Relaxed structures: HfZrP2Cl2

In a sheet of HfZrP2Cl2, every Cl atom was replaced by F, Br or I. Each began in the structure of HfZrP2Cl2, and the atoms and the in-plane lattice relaxed within its symmetry.

A sheet of HfZrP2Cl2, relaxed in PBEsol (GPAW):
6
Lattice="6.3017 0 0 0 3.6389 0 0 0 16.0412" pbc="T T F"
Cl 4.229 0 6.5
Cl 1.024 1.819 6.503
Hf 6.294 0 8.207
Zr 3.158 1.819 8.22
P 2.089 0 9.534
P 5.263 1.819 9.539

A sheet of HfZrP2F2, relaxed in PBEsol (GPAW):
6
Lattice="6.5 0 0 0 3.4491 0 0 0 15.7816" pbc="T T F"
F 0.336 1.725 6.569
F 4.521 0 6.763
Hf 0.054 0 7.873
Zr 3.614 1.725 7.989
P 2.194 0 9.088
P 5.532 1.725 9.446

A sheet of HfZrP2Br2, relaxed in PBEsol (GPAW):
6
Lattice="6.4153 0 0 0 3.7048 0 0 0 16.1509" pbc="T T F"
Br 4.292 0 6.473
Br 1.055 1.852 6.473
Hf 6.409 0 8.337
Zr 3.213 1.852 8.359
P 2.123 0 9.624
P 5.362 1.852 9.622

A sheet of HfZrP2I2, relaxed in PBEsol (GPAW):
6
Lattice="6.6284 0 0 0 3.8294 0 0 0 16.2915" pbc="T T F"
I 4.423 0 6.454
I 1.1 1.915 6.45
Hf 6.624 0 8.5
Zr 3.318 1.915 8.528
P 2.191 0 9.702
P 5.543 1.915 9.694

A sheet of HfZrP2Br2, held on the lattice of HfZrP2Cl2, relaxed in PBEsol (GPAW):
6
Lattice="6.3016 0 0 0 3.6388 0 0 0 16.0412" pbc="T T F"
Br 4.213 0 6.382
Br 1.039 1.819 6.382
Hf 6.296 0 8.265
Zr 3.156 1.819 8.289
P 2.084 0 9.595
P 5.268 1.819 9.591
